Crystal record: CaLu2ZrO6 (R3)

This crystal was derived from CaY2ZrO6 (R3) by replacing Y by Lu.

How was it computed?
Structure relaxed by HSE06 in the program VASP. Also run on that structure: mBJ (VASP). Relaxed separately: r2SCAN (VASP) and the machine-learned potential MACE-MPA-0+D3(BJ).

Computing times, on virtual CPUs of a shared Intel Xeon server
Method | k-points | One run
HSE06 (VASP) | 3×3×3 | 13 min on 16 CPUs
r2SCAN (VASP) | 6×6×6 | 5.8 min on 4 CPUs
mBJ (VASP) | 6×6×6 | 8.5 min on 2 CPUs
B1WC (VASP) | 3×3×3 | 8 min on 16 CPUs
HSE06+BSE (VASP) | 5×5×5 | 29 min on 16 CPUs
MACE-MPA-0+D3(BJ) | n/a | under 1 s on 1 CPU
One run is the wall time to compute the 10-atom cell from scratch, at fixed geometry with those k-points, plus any analysis of its bands, orbitals and charges, which differs between methods. Semilocal runs correct the energies, forces and stresses of HSE06 (VASP) for a coarse k-mesh, and a single run's time leaves them out. The time of a method with +BSE in its name includes its semilocal bands and screening, but not the run whose gap it borrows.

The HSE06 k-mesh is coarse, which can put its gap about 0.05 eV off.

Where are the atoms?
{"space_group": "R3 (No. 146, hexagonal axes)", "abc_angstrom": [5.645, 5.645, 14.934], "angles": [90, 90, 120], "sites": [["O", "9b", 0.0181, 0.3219, 0.1156], ["O", "9b", 0.3144, 0.3783, 0.2752], ["Ca", "3a", 0, 0, 0.9985], ["Lu", "3a", 0, 0, 0.2162], ["Lu", "3a", 0, 0, 0.7192], ["Zr", "3a", 0, 0, 0.5094]]}

Ca has 6 O at 2.29 to 2.49 Å; Lu has 6 O at 2.17 to 2.32 Å; Zr has 6 O at 2.08 to 2.16 Å.

What does the calculation predict?
Band gap (eV): HSE06 gives 6.20, r2SCAN gives 4.99, mBJ gives 5.61
Formation energy (eV/atom): HSE06 gives −3.561, r2SCAN gives −3.724, MACE-MPA-0+D3(BJ) gives −3.693
Volume per atom (Å³): HSE06 gives 13.74, r2SCAN gives 13.69, MACE-MPA-0+D3(BJ) gives 13.58
Bulk modulus (GPa): MACE-MPA-0+D3(BJ) gives 146
Harmonic-mean electron mass (m_e): r2SCAN gives 0.636

What is known of its stability?
At 0 K, MACE-MPA-0+D3(BJ) finds no imaginary vibration in a supercell of 80 atoms.